Relaxed structures from a DFT study of Ag on Zn's site in ZnInGaO4 (R3m)

They can include metastable forms and reference structures, such as a clean host or a free molecule. Learned potentials proposed many of the starting structures, and made any amorphous part.

A periodic cell (AgGa9In9O36Zn8, charge -1), relaxed in r2SCAN:
63
Lattice="-4.966 -8.6013 0 4.966 -8.6013 0 -1.6553 -4.7785 8.5883" pbc="T T T"
Zn 0.002 -11.47 0.029
Zn 0.003 -5.737 0.01
O -1.685 -12.418 0.55
O -0.021 -9.535 0.55
O 1.681 -12.441 0.562
O -3.226 -9.606 0.592
O -1.664 -6.68 0.556
O 1.661 -6.693 0.555
O -0.013 -3.821 0.557
O 0.024 -14.959 0.675
O 3.029 -9.748 0.678
O -0.007 -11.463 2.447
O -0.035 -17.183 2.511
Ga -0.005 -15.255 2.537
Ga -1.663 -12.419 2.515
Ga 1.657 -12.425 2.508
O -3.311 -11.47 2.527
Ga -0.008 -9.551 2.515
Ga 3.276 -9.57 2.539
Ga -3.33 -9.545 2.492
O -1.653 -8.598 2.528
Ga -1.644 -6.699 2.521
Ga 1.652 -6.686 2.542
O 0.008 -5.738 2.485
Ga 0.015 -3.826 2.521
O -1.696 -14.321 2.578
O 1.697 -14.332 2.64
O 3.329 -11.506 2.641
O 1.622 -8.57 2.579
O 1.576 -12.378 4.45
O -1.667 -18.13 4.482
O -3.315 -15.288 4.509
O -0.029 -15.295 4.481
O -4.898 -12.439 4.457
O -1.64 -12.403 4.479
O -0.011 -9.58 4.479
O -3.325 -9.548 4.463
O -1.608 -6.739 4.457
In 1.655 -14.333 5.434
In 3.31 -11.467 5.433
In -0.011 -17.195 5.543
In -3.308 -11.464 5.521
In -1.658 -8.605 5.522
In 0.01 -5.738 5.548
In -1.659 -14.325 5.553
In -0.007 -11.464 5.573
In 1.645 -8.601 5.554
O -1.665 -4.77 6.343
O -1.659 -16.243 6.634
O -3.299 -13.362 6.611
O 0.005 -13.387 6.592
O -4.974 -10.513 6.572
O -1.673 -10.501 6.625
O 1.664 -10.512 6.591
O -0.01 -7.661 6.61
O -3.313 -7.636 6.573
Ag 3.055 -13.24 8.482
Zn -4.94 -10.507 8.525
Zn -3.304 -7.674 8.526
Zn -3.341 -13.382 8.578
Zn -0.018 -13.378 8.552
Zn 1.645 -10.5 8.552
Zn -0.013 -7.619 8.578

A periodic cell (AgGa9In9O36Zn8, charge +1), relaxed in r2SCAN:
63
Lattice="-4.966 -8.6013 0 4.966 -8.6013 0 -1.6553 -4.7785 8.5883" pbc="T T T"
Ag 0.006 -17.181 0.14
O 1.67 -6.685 0.537
O 0.011 -15.063 0.553
O -1.643 -12.409 0.568
O 1.661 -12.414 0.557
O -3.115 -9.663 0.57
O 3.137 -9.667 0.556
O 0.005 -9.557 0.568
O -1.639 -6.688 0.563
O 0.016 -3.821 0.565
O 0.011 -17.19 2.194
Ga 0.011 -15.203 2.52
O -1.661 -14.323 2.532
O 1.686 -14.32 2.525
Ga -1.642 -12.416 2.524
Ga 1.668 -12.418 2.532
O 0.022 -11.469 2.521
O 3.325 -11.485 2.535
Ga -3.233 -9.59 2.522
Ga 0.011 -9.555 2.521
Ga 3.256 -9.59 2.516
O 1.654 -8.584 2.528
Ga -1.634 -6.67 2.541
Ga 1.661 -6.68 2.517
O 0.016 -5.733 2.498
Ga 0.006 -3.836 2.542
O -3.312 -11.488 2.566
O -1.629 -8.572 2.56
O -1.587 -18.121 4.428
O 0.013 -15.351 4.431
O -3.359 -9.519 4.433
O -3.304 -15.284 4.471
O -4.991 -12.449 4.508
O -1.634 -12.416 4.473
O 1.69 -12.436 4.505
O 0.013 -9.561 4.469
O -1.639 -6.639 4.508
In -1.651 -14.335 5.51
In 1.648 -14.344 5.544
In -3.306 -11.465 5.508
In 0.008 -11.46 5.54
In 3.326 -11.441 5.537
In -1.646 -8.593 5.506
In 1.669 -8.589 5.506
In 0.006 -17.197 5.604
In 0.033 -5.739 5.578
O -1.655 -16.235 6.604
O -3.29 -13.363 6.595
O 0.001 -13.39 6.581
O -4.95 -10.514 6.597
O -1.668 -10.494 6.585
O 1.676 -10.489 6.577
O 0.006 -7.654 6.591
O -3.291 -7.643 6.596
O -1.654 -4.769 6.729
Zn -0.05 -13.359 8.543
Zn -3.246 -13.35 8.545
Zn 1.619 -10.458 8.537
Zn 0.015 -7.703 8.541
Zn -1.648 -16.238 8.577
Zn -4.897 -10.474 8.559
Zn -1.648 -10.506 8.559
Zn -3.299 -7.709 8.556

A periodic cell (AgGa9In9O36Zn8, charge +1, atomic moments summing to 1.9 μB), relaxed in r2SCAN:
63
Lattice="-4.966 -8.6013 0 4.966 -8.6013 0 -1.6553 -4.7785 8.5883" pbc="T T T"
Zn 0 -11.47 0.005
Ag -0.045 -17.174 0.076
O 1.671 -6.7 0.539
O 0.022 -15.074 0.572
O -1.669 -12.411 0.557
O 1.653 -12.422 0.562
O 3.138 -9.686 0.574
O -3.197 -9.625 0.565
O -0.017 -9.553 0.556
O -1.653 -6.692 0.557
O 0.003 -3.827 0.558
O -0.009 -17.196 2.316
Ga 0.006 -15.237 2.538
O -1.663 -14.327 2.513
O 1.679 -14.332 2.543
Ga -1.655 -12.418 2.533
Ga 1.657 -12.424 2.53
O -3.315 -11.47 2.525
O 0.002 -11.469 2.492
O 3.32 -11.491 2.545
Ga -0.004 -9.56 2.534
Ga 3.269 -9.589 2.541
O -1.657 -8.597 2.523
O 1.646 -8.599 2.512
Ga -1.643 -6.686 2.536
Ga 1.66 -6.692 2.522
O 0.012 -5.741 2.49
Ga 0.003 -3.836 2.537
Ga -3.288 -9.57 2.567
O -1.621 -18.128 4.458
O -3.304 -15.296 4.472
O -0.009 -15.337 4.457
O -4.965 -12.44 4.486
O -1.651 -12.421 4.478
O 1.648 -12.42 4.482
O -0.002 -9.561 4.478
O -3.351 -9.534 4.474
O -1.642 -6.684 4.485
In -1.663 -14.338 5.536
In 1.642 -14.344 5.511
In -3.312 -11.47 5.537
In 3.311 -11.453 5.512
In -1.655 -8.598 5.538
In 1.654 -8.594 5.537
In 0.015 -5.743 5.543
In -0.007 -17.198 5.609
In -0.002 -11.466 5.553
O -1.667 -16.239 6.623
O -3.315 -13.376 6.606
O -0.004 -13.392 6.593
O -4.969 -10.521 6.599
O -1.669 -10.505 6.606
O 1.664 -10.502 6.593
O -3.305 -7.638 6.6
O -0.005 -7.643 6.606
O -1.671 -4.769 6.587
Zn -0.046 -13.374 8.549
Zn 1.624 -10.474 8.548
Zn -3.277 -13.353 8.556
Zn -4.909 -10.475 8.553
Zn -1.648 -10.519 8.575
Zn -3.314 -7.716 8.555
Zn -0.008 -7.69 8.556

A periodic cell (AgGa9In9O36Zn8, charge +3), relaxed in r2SCAN:
63
Lattice="-4.966 -8.6013 0 4.966 -8.6013 0 -1.6553 -4.7785 8.5883" pbc="T T T"
Zn 0.007 -11.472 0.001
Zn 0.072 -5.774 0.024
O -3.413 -9.496 0.117
Ag 4.062 -8.079 0.062
O 0.036 -14.976 0.52
O 3.054 -9.745 0.521
O 1.859 -6.807 0.5
O 1.672 -12.434 0.559
O -1.694 -12.304 0.595
O -0.124 -9.583 0.596
O -1.624 -6.665 0.561
O -0.005 -3.86 0.562
O -0.022 -17.189 2.336
O 0.069 -5.772 2.438
Ga -0.004 -15.237 2.518
O -1.654 -14.294 2.501
Ga -1.663 -12.373 2.549
Ga 1.682 -12.439 2.518
O -3.358 -11.354 2.454
Ga 3.26 -9.579 2.518
O -1.778 -8.613 2.455
O 1.619 -8.621 2.502
Ga -1.628 -6.688 2.528
Ga 1.713 -6.722 2.531
Ga 0.014 -3.845 2.528
O 1.677 -14.347 2.597
O 0.046 -11.494 2.562
O 3.332 -11.48 2.598
Ga -0.048 -9.575 2.55
Ga -3.394 -9.507 2.743
O -1.61 -18.075 4.429
O -0.048 -15.373 4.428
O -3.267 -15.316 4.465
O -4.981 -12.509 4.529
O -1.677 -12.395 4.473
O -0.037 -9.554 4.474
O -1.59 -6.633 4.53
O 1.75 -12.48 4.555
O -3.34 -9.54 4.59
In 1.579 -14.427 5.364
In 3.352 -11.358 5.362
In -1.642 -14.344 5.513
In 0.014 -11.478 5.542
In 1.668 -8.607 5.513
In -3.287 -11.482 5.613
In -1.633 -8.614 5.614
In 0.105 -5.795 5.563
In -0.016 -17.193 5.657
O -1.66 -16.243 6.631
O -3.259 -13.393 6.597
O 0.045 -13.423 6.552
O -4.992 -10.556 6.58
O 1.714 -10.529 6.551
O 0.038 -7.683 6.598
O -3.286 -7.6 6.582
O -1.613 -10.536 6.655
O -0.977 -5.172 7.686
Zn -3.34 -18.868 8.484
Zn -0.23 -13.475 8.484
Zn -4.867 -10.481 8.522
Zn -3.289 -7.746 8.523
Zn -3.309 -13.306 8.556
Zn -0.061 -7.683 8.556

A periodic cell (AgGa9In9O36Zn8, charge +3, atomic moments summing to 1.8 μB), relaxed in r2SCAN:
63
Lattice="-4.966 -8.6013 0 4.966 -8.6013 0 -1.6553 -4.7785 8.5883" pbc="T T T"
Zn 0.019 -11.479 0.007
O -3.326 -9.542 0.02
Zn 0.018 -5.744 0.018
O 1.703 -6.717 0.515
O 0 -14.979 0.56
O 1.675 -12.438 0.568
O -1.667 -12.344 0.598
O 3.035 -9.715 0.562
O -0.076 -9.588 0.599
O -1.654 -6.674 0.567
O -0.016 -3.833 0.567
O -0.002 -17.202 2.321
O -3.356 -11.345 2.434
O -1.783 -8.62 2.441
Ga -0.026 -15.252 2.504
O -1.677 -14.297 2.509
Ga 1.678 -12.437 2.511
Ga 3.262 -9.553 2.507
O 1.609 -8.6 2.509
Ga -1.657 -6.688 2.533
Ga 1.676 -6.701 2.501
O 0.017 -5.743 2.509
Ga -0.002 -3.821 2.533
O 1.661 -14.345 2.611
Ga -1.658 -12.381 2.556
O 0.042 -11.491 2.565
O 3.322 -11.467 2.612
Ga -0.04 -9.573 2.558
Ga -3.394 -9.507 2.781
O -1.61 -18.059 4.425
O -0.061 -15.382 4.423
O -3.246 -15.329 4.445
O -4.977 -12.483 4.54
O -1.68 -12.388 4.474
O -0.043 -9.552 4.478
O -1.61 -6.648 4.542
O 1.737 -12.472 4.555
O -3.349 -9.535 4.622
In 1.557 -14.421 5.359
In 3.336 -11.342 5.357
In -1.638 -14.347 5.508
In 1.672 -8.608 5.514
In 0.136 -5.812 5.471
In -3.292 -11.482 5.624
In 0.003 -11.47 5.552
In -1.634 -8.609 5.627
In -0.023 -17.188 5.679
O -1.667 -16.238 6.64
O -3.246 -13.398 6.594
O 0.035 -13.41 6.564
O -5.008 -10.568 6.602
O 1.699 -10.527 6.563
O 0.047 -7.688 6.599
O -3.283 -7.581 6.604
O -1.636 -10.524 6.652
O -5.764 -13.867 7.602
Zn -0.181 -13.398 8.518
Zn -3.187 -13.29 8.538
Ag 2.544 -12.941 8.509
Zn -4.91 -10.483 8.543
Zn 1.584 -10.349 8.519
Zn -0.018 -7.792 8.546
Zn -3.311 -7.711 8.544

A periodic cell (AgGa9In9O36Zn8, atomic moments summing to 0.9 μB), relaxed in r2SCAN:
63
Lattice="-4.966 -8.6013 0 4.966 -8.6013 0 -1.6553 -4.7785 8.5883" pbc="T T T"
Zn -0.023 -11.455 0.014
Ag -0.037 -17.178 0.058
O 1.643 -6.682 0.541
O -0.008 -15.025 0.596
O -1.68 -12.417 0.566
O 1.647 -12.419 0.555
O -3.117 -9.67 0.594
O 3.077 -9.683 0.598
O -0.019 -9.539 0.566
O -1.673 -6.681 0.561
O -0.016 -3.813 0.562
O -0.016 -17.192 2.303
Ga -0.013 -15.234 2.515
Ga -1.667 -12.417 2.52
Ga 1.646 -12.417 2.516
O -0.008 -11.462 2.484
Ga -3.283 -9.572 2.511
Ga 3.255 -9.573 2.515
Ga -0.011 -9.547 2.52
Ga -1.657 -6.675 2.534
Ga 1.639 -6.678 2.527
O -0.006 -5.73 2.487
Ga -0.012 -3.827 2.534
O -1.692 -14.323 2.557
O 1.668 -14.322 2.571
O -3.331 -11.485 2.574
O 3.306 -11.485 2.573
O -1.651 -8.574 2.573
O 1.627 -8.573 2.557
O -1.633 -18.119 4.448
O -0.023 -15.33 4.448
O -3.367 -9.524 4.447
O -3.335 -15.277 4.488
O -4.983 -12.442 4.489
O -1.649 -12.408 4.475
O 1.623 -12.405 4.477
O -0.012 -9.569 4.475
O -1.648 -6.664 4.488
In -1.674 -14.329 5.519
In 1.63 -14.332 5.5
In -3.326 -11.459 5.501
In 3.295 -11.446 5.499
In -1.671 -8.591 5.502
In 1.642 -8.588 5.519
In -0.022 -17.19 5.589
In -0.018 -11.456 5.559
In -0.005 -5.73 5.576
O -1.68 -16.231 6.621
O -3.313 -13.354 6.595
O -0.02 -13.384 6.584
O -4.978 -10.51 6.585
O -1.692 -10.49 6.598
O 1.65 -10.491 6.584
O -0.022 -7.655 6.595
O -3.319 -7.635 6.586
O -1.691 -4.757 6.564
Zn -0.054 -13.362 8.546
Zn -4.942 -10.483 8.544
Zn 1.613 -10.474 8.546
Zn -3.324 -7.681 8.544
Zn -0.013 -7.679 8.55
Zn -3.289 -13.353 8.55
Zn -1.675 -10.503 8.573

A periodic cell (AgGa9In9O36Zn8, charge +2, atomic moments summing to 0.9 μB), relaxed in r2SCAN:
63
Lattice="-4.966 -8.6013 0 4.966 -8.6013 0 -1.6553 -4.7785 8.5883" pbc="T T T"
Ag -0.035 -17.164 0.14
O 0.038 -15.088 0.529
O 3.171 -9.677 0.532
O 1.682 -6.692 0.528
O -1.65 -12.401 0.556
O 1.661 -12.415 0.558
O -3.164 -9.635 0.55
O -0.005 -9.552 0.554
O -1.635 -6.691 0.557
O 0.021 -3.824 0.559
O 0 -17.185 2.2
Ga 0.017 -15.201 2.539
O -1.648 -14.319 2.482
O 1.687 -14.321 2.511
Ga -1.641 -12.411 2.54
Ga 1.668 -12.418 2.547
O -3.309 -11.477 2.531
O 0.021 -11.466 2.498
O 3.327 -11.486 2.517
Ga 0.009 -9.554 2.538
Ga 3.258 -9.598 2.538
O -1.638 -8.581 2.528
O 1.66 -8.596 2.481
Ga -1.63 -6.671 2.547
Ga 1.669 -6.684 2.518
O 0.022 -5.737 2.483
Ga 0.009 -3.839 2.55
Ga -3.245 -9.584 2.552
O -1.594 -18.118 4.436
O 0.007 -15.348 4.438
O -3.357 -9.518 4.447
O -3.291 -15.292 4.461
O -4.988 -12.448 4.507
O -1.638 -12.422 4.476
O 1.688 -12.434 4.508
O 0.016 -9.555 4.473
O -1.639 -6.643 4.506
In -1.654 -14.337 5.529
In 1.644 -14.347 5.542
In -3.305 -11.468 5.525
In 3.325 -11.435 5.538
In -1.641 -8.591 5.526
In 1.668 -8.585 5.528
In 0.002 -17.194 5.614
In 0.007 -11.46 5.551
In 0.036 -5.744 5.564
O -1.655 -16.234 6.618
O -3.302 -13.37 6.605
O 0.003 -13.392 6.592
O -4.951 -10.515 6.6
O -1.666 -10.496 6.591
O 1.677 -10.49 6.588
O -3.292 -7.641 6.601
O 0.007 -7.64 6.602
O -1.668 -4.759 6.735
Zn -0.048 -13.361 8.547
Zn -3.256 -13.345 8.55
Zn 1.623 -10.456 8.541
Zn 0.007 -7.698 8.548
Zn -1.643 -16.24 8.586
Zn -4.877 -10.464 8.551
Zn -1.639 -10.511 8.562
Zn -3.297 -7.732 8.554

A periodic cell (AgGa9In9O36Zn8, charge +2, atomic moments summing to 2.8 μB), relaxed in r2SCAN:
63
Lattice="-4.966 -8.6013 0 4.966 -8.6013 0 -1.6553 -4.7785 8.5883" pbc="T T T"
Zn 0.009 -11.46 0.006
Ag -4.929 -8.612 0.063
O -1.648 -6.696 0.546
O 1.667 -6.685 0.533
O 0.017 -3.805 0.547
O -0.007 -15.154 0.55
O -1.648 -12.419 0.553
O 1.663 -12.418 0.552
O -3.15 -9.638 0.56
O 3.197 -9.6 0.553
O 0.009 -9.546 0.554
O 0.026 -17.205 2.312
O -1.643 -14.328 2.486
O 1.659 -14.332 2.483
Ga -1.641 -12.416 2.544
Ga 1.662 -12.414 2.528
O -3.297 -11.465 2.509
O 0.011 -11.459 2.48
O 3.321 -11.453 2.485
Ga 0.013 -9.549 2.546
O -1.64 -8.592 2.511
O 1.668 -8.593 2.487
Ga -1.64 -6.679 2.527
Ga 1.663 -6.679 2.519
O 0.012 -5.727 2.478
Ga 0.012 -3.819 2.527
Ga 0.006 -15.255 2.575
Ga -3.255 -9.574 2.591
Ga 3.293 -9.559 2.578
O -1.606 -18.12 4.475
O -3.286 -15.295 4.458
O 0.002 -15.339 4.472
O -4.968 -12.421 4.471
O -1.641 -12.424 4.479
O 1.674 -12.425 4.473
O 0.015 -9.553 4.48
O -3.34 -9.529 4.488
O -1.651 -6.673 4.471
In -1.652 -14.335 5.545
In 1.647 -14.342 5.519
In -3.304 -11.467 5.544
In 0.006 -11.462 5.55
In 3.321 -11.443 5.518
In -1.646 -8.592 5.545
In 1.665 -8.588 5.547
In 0.03 -5.741 5.506
In 0.006 -17.196 5.636
O -1.66 -16.232 6.63
O -3.314 -13.377 6.601
O 0.012 -13.385 6.597
O -4.967 -10.527 6.619
O -1.657 -10.5 6.604
O 1.674 -10.505 6.596
O -3.291 -7.622 6.621
O 0.004 -7.627 6.6
O -1.644 -4.776 6.595
Zn -3.241 -13.352 8.545
Zn -0.048 -13.346 8.549
Zn 1.613 -10.47 8.547
Zn 0.02 -7.703 8.543
Zn -4.907 -10.479 8.567
Zn -1.649 -10.501 8.568
Zn -3.303 -7.692 8.57

A periodic cell (AgGa9In9O36Zn8, charge -1), relaxed in r2SCAN:
63
Lattice="-4.966 -8.6013 0 4.966 -8.6013 0 -1.6553 -4.7785 8.5883" pbc="T T T"
O -1.701 -12.438 0.515
O 1.653 -12.439 0.509
O -0.03 -9.529 0.519
O -1.69 -6.68 0.522
O 1.633 -6.686 0.515
O -0.037 -3.812 0.521
O -0.016 -15.019 0.617
O -3.141 -9.665 0.592
O 3.018 -9.714 0.631
O -0.033 -11.459 2.4
O -0.021 -5.733 2.443
O -0.035 -17.203 2.452
Ga -0.029 -15.274 2.486
O -1.713 -14.327 2.547
Ga -1.684 -12.424 2.478
Ga 1.63 -12.42 2.456
O -3.334 -11.486 2.517
Ga -3.325 -9.56 2.478
Ga 3.257 -9.56 2.494
Ga -0.027 -9.547 2.481
O -1.664 -8.586 2.524
Ga -1.674 -6.693 2.489
Ga 1.626 -6.681 2.5
Ga -0.014 -3.823 2.488
O 1.661 -14.33 2.576
O 3.301 -11.497 2.586
O 1.601 -8.565 2.554
O -1.679 -18.124 4.44
O -0.049 -15.307 4.438
O -4.936 -12.434 4.424
O -1.659 -12.404 4.443
O 1.548 -12.377 4.397
O -0.032 -9.581 4.445
O -3.348 -9.549 4.435
O -1.643 -6.724 4.426
O -3.349 -15.279 4.468
In 1.622 -14.326 5.399
In 3.277 -11.46 5.393
In -0.034 -17.195 5.524
In -1.687 -14.325 5.501
In -3.332 -11.465 5.482
In -0.031 -11.461 5.535
In -1.681 -8.602 5.48
In 1.621 -8.595 5.503
In -0.023 -5.727 5.51
O -1.709 -4.752 6.303
O -5 -10.515 6.534
O 1.638 -10.504 6.549
O -3.336 -7.63 6.534
O -1.69 -16.237 6.591
O -3.327 -13.36 6.57
O -0.025 -13.385 6.552
O -1.697 -10.499 6.585
O -0.036 -7.654 6.568
Ag 3.214 -13.382 8.449
Zn -0.018 -19.119 8.492
Zn -3.334 -13.368 8.531
Zn -0.042 -13.371 8.512
Zn 1.629 -10.512 8.51
Zn -3.328 -7.652 8.492
Zn -0.026 -7.649 8.531
Zn -1.687 -16.241 8.577
Zn -1.685 -10.507 8.557

A periodic cell (AgGa25In25O100Zn24, charge -1), relaxed in r2SCAN:
175
Lattice="-8.2766 -4.7785 8.5883 0 9.557 8.5883 -8.2766 4.7785 -8.5883" pbc="T T T"
Ga -9.953 3.811 -6.064
Ga -6.618 3.821 -6.085
O -8.29 4.787 -6.098
Ga -8.277 6.714 -6.064
O -9.936 3.826 -4.118
O -6.628 3.827 -4.129
O -8.281 6.692 -4.118
In -9.936 1.911 -3.069
In -6.623 1.911 -3.067
In -11.595 4.782 -3.064
In -8.279 4.78 -3.056
In -4.967 4.779 -3.067
In -6.623 7.649 -3.069
In -9.939 7.651 -3.064
In -13.245 1.912 -3.047
In -3.312 1.912 -3.046
In -8.278 10.515 -3.047
O -11.589 2.872 -1.991
O -8.277 2.87 -1.994
O -4.973 2.871 -1.992
O -9.933 5.735 -1.994
O -6.624 5.733 -1.994
O -8.281 8.6 -1.991
Zn -9.932 0.012 -0.016
Zn -6.629 0.012 -0.016
Zn -11.582 2.87 -0.025
Zn -8.276 2.871 -0.028
Zn -4.969 2.868 -0.022
Zn -13.229 5.734 -0.016
Zn -9.928 5.732 -0.028
Zn -6.624 5.732 -0.028
Zn -3.324 5.735 -0.017
Zn -11.58 8.59 -0.016
Zn -8.276 8.596 -0.025
Zn -4.977 8.595 -0.017
O -13.231 1.918 0.549
O -8.277 10.5 0.548
O -9.927 1.922 0.55
O -6.626 1.922 0.551
O -3.317 1.915 0.552
O -11.575 4.778 0.551
O -8.276 4.779 0.551
O -4.977 4.777 0.551
O -9.926 7.635 0.551
O -6.628 7.636 0.55
Ga -11.593 -0.942 2.516
Ga -8.279 -0.949 2.51
Ga -4.962 -0.943 2.516
O -9.931 0.01 2.506
O -6.627 0.009 2.507
Ga -13.227 1.917 2.528
Ga -9.928 1.916 2.525
Ga -6.623 1.915 2.526
Ga -3.323 1.919 2.531
O -11.574 2.873 2.51
O -8.275 2.872 2.515
O -4.975 2.873 2.507
Ga -14.888 4.77 2.516
Ga -11.583 4.779 2.526
Ga -8.277 4.779 2.527
Ga -4.97 4.779 2.525
Ga -1.664 4.77 2.516
O -13.23 5.734 2.507
O -9.928 5.732 2.516
O -6.624 5.731 2.514
O -3.321 5.735 2.507
Ga -13.236 7.642 2.512
Ga -9.93 7.642 2.526
Ga -6.623 7.64 2.525
Ga -3.317 7.645 2.51
O -11.58 8.592 2.507
O -8.275 8.588 2.51
O -4.974 8.595 2.506
Ga -11.575 10.508 2.516
Ga -8.274 10.497 2.528
Ga -4.981 10.512 2.516
O -13.223 0.029 2.558
O -3.337 0.034 2.581
O -14.852 2.874 2.586
O -1.698 2.874 2.58
O -9.915 11.425 2.587
O -6.636 11.438 2.558
O -11.578 -0.96 4.47
O -4.983 -0.959 4.472
O -8.281 -0.941 4.457
O -13.224 1.922 4.494
O -9.931 1.914 4.481
O -6.627 1.916 4.481
O -3.336 1.927 4.499
O -14.899 4.792 4.472
O -11.587 4.782 4.482
O -8.28 4.781 4.484
O -4.973 4.782 4.481
O -1.66 4.796 4.472
O -13.235 7.641 4.459
O -9.935 7.643 4.482
O -6.623 7.643 4.481
O -3.326 7.642 4.456
O -11.599 10.507 4.472
O -8.277 10.492 4.494
O -4.957 10.507 4.47
In -8.278 -2.86 5.463
In -6.626 0 5.548
In -13.247 5.736 5.55
In -3.312 5.738 5.548
In -14.889 8.597 5.475
In -11.591 8.605 5.55
In -1.663 8.599 5.463
In -9.934 0 5.551
In -11.589 2.869 5.558
In -8.279 2.866 5.556
In -4.972 2.871 5.562
In -9.939 5.738 5.554
In -6.621 5.737 5.557
In -8.279 8.601 5.558
In -4.967 8.603 5.551
O -9.924 -1.918 6.586
O -6.633 -1.92 6.584
O -11.591 0.951 6.606
O -8.279 0.95 6.617
O -4.969 0.95 6.608
O -13.252 3.826 6.607
O -9.936 3.825 6.611
O -6.626 3.825 6.616
O -3.307 3.829 6.608
O -14.903 6.697 6.588
O -11.599 6.697 6.617
O -8.281 6.692 6.611
O -4.962 6.695 6.617
O -1.654 6.705 6.584
O -13.251 9.558 6.588
O -9.939 9.564 6.607
O -6.62 9.562 6.606
O -3.3 9.553 6.586
Zn -6.593 -1.904 8.546
Zn -1.648 6.662 8.546
Zn -9.946 -1.91 8.551
Zn -8.275 0.914 8.594
Zn -9.937 3.822 8.579
Zn -6.619 3.822 8.586
Zn -14.907 6.688 8.555
Zn -11.625 6.712 8.594
Zn -8.278 6.694 8.579
Zn -4.929 6.71 8.594
Zn -13.245 9.566 8.555
Zn -3.319 9.569 8.55
O -9.965 0.011 9.137
O -6.588 0.01 9.136
O -11.595 2.867 9.132
O -8.281 2.857 9.122
O -4.959 2.863 9.132
O -13.257 5.709 9.135
O -9.944 5.741 9.12
O -6.614 5.743 9.122
O -3.303 5.7 9.137
O -11.572 8.627 9.135
O -8.281 8.608 9.132
O -4.992 8.625 9.137
O -8.267 -2.562 9.246
O -1.916 8.44 9.247
O -14.712 8.494 9.216
O -8.276 0.924 11.046
O -11.615 6.706 11.047
O -4.937 6.706 11.046
Ga -8.278 2.846 11.077
O -9.937 3.821 11.071
O -6.616 3.82 11.069
Ga -9.95 5.745 11.075
Ga -6.603 5.747 11.077
O -8.277 6.696 11.071
O -8.274 2.817 12.997
O -9.98 5.762 12.997
O -6.577 5.758 12.997
O -8.275 4.777 14.915
Ag -8.373 4.833 17.066
